Computed properties of ZrTi3Si4 (P21/m)

The starting structure is that of TiSi (Pnma), with 1/4 of the Ti replaced by Zr in one ordered arrangement.

How was it computed?
VASP relaxed the cell in r2SCAN, with PBE PAW potentials (Si, Ti_sv, Zr_sv), a 450 eV cutoff, Gaussian smearing of 0.1 eV. That geometry also served for WC (GPAW). A copy was also relaxed with the machine-learned potential PET-MAD-S 1.6.

Computing times, on virtual CPUs of a shared server
Method | k-points | One run
r2SCAN (VASP) | 5×9×3 | not given
r2SCAN (GPAW) | 5×9×3 | 19 min on 8 CPUs
WC (GPAW) | 5×9×3 | 9.7 min on 8 CPUs
TPSS (Quantum ESPRESSO) | 5×9×3 | not given
PET-MAD-S 1.6 | n/a | under 1 s on 1 CPU
One run is the wall time to compute the 16-atom cell from scratch, at fixed geometry with those k-points, plus any analysis of its bands, orbitals and charges, which differs between methods.

The density of states is a broadened average over interpolated bands, and can be 20% or more from the value at the Fermi level itself. The k-mesh alone can make changes of about 3% in the density of states, so its trend here is hardly resolved. A review of the runs doubts the density of states, as the average over energy may be far from the value at the Fermi level itself, and can even change the other way.

Where are the atoms?
The crystal is monoclinic (P21/m). Its primitive cell in POSCAR format:
ZrTi3Si4
1.0
0 -0.077 6.6483
-3.676 0 0
0 -10.1735 -0.0023
Si Ti Zr
8 6 2
Direct
0.5435 0.25 0.432
0.4491 0.75 0.0716
0.9739 0.75 0.179
0.0527 0.25 0.3245
0.5509 0.25 0.9284
0.4565 0.75 0.568
0.9473 0.75 0.6755
0.0261 0.25 0.821
0.3275 0.75 0.3162
0.8263 0.75 0.4359
0.177 0.25 0.0619
0.6725 0.25 0.6838
0.823 0.75 0.9381
0.1737 0.25 0.5641
0.6808 0.25 0.1873
0.3192 0.75 0.8127

What does the calculation predict?
Property | r2SCAN | PET-MAD-S 1.6 | WC
Formation energy (eV/atom) | −0.819 | −0.824 | n/a
Volume per atom (Å³) | 15.54 | 15.58 | n/a
Bulk modulus (GPa) | n/a | 135 | n/a
Density of states within 0.4 eV of E_F (states/eV per atom) | 0.36 | n/a | 0.40

It has no band gap in r2SCAN, and the states at the Fermi level are mainly Ti d.

What is known of its stability?
At 0 K, PET-MAD-S 1.6 finds no imaginary vibration in a supercell of 64 atoms.